Relaxed structures: InN

The amount of O in InN was varied, by putting it in place of one N atom in cells of 32, 16 and 8 atoms. In each cell the atoms and the lattice relaxed.

O substituting for N in InN (Fm-3m), 6.25% O, relaxed in PBE (VASP):
{"group": "Im-3m", "cell": {"a": 9.454}, "sites": [["In", "8c", 0.25, 0.25, 0.25], ["In", "12d", 0, 0.25, 0.5], ["In", "12e", 0, 0, 0.2547], ["N", "6b", 0, 0, 0.5], ["N", "24h", 0, 0.248, 0.248], ["O", "2a", 0, 0, 0]]}

O substituting for N in InN (Fm-3m), 12.5% O, relaxed in PBE (VASP):
{"group": "Fm-3m", "cell": {"a": 9.487}, "sites": [["In", "8c", 0.25, 0.25, 0.25], ["In", "24e", 0, 0, 0.2461], ["N", "4a", 0, 0, 0], ["N", "24d", 0, 0.25, 0.25], ["O", "4b", 0, 0, 0.5]]}

O substituting for N in InN (Fm-3m), 25% O, relaxed in PBE (VASP):
{"group": "Pm-3m", "cell": {"a": 4.779}, "sites": [["In", "1a", 0, 0, 0], ["In", "3c", 0, 0.5, 0.5], ["N", "3d", 0, 0, 0.5], ["O", "1b", 0.5, 0.5, 0.5]]}
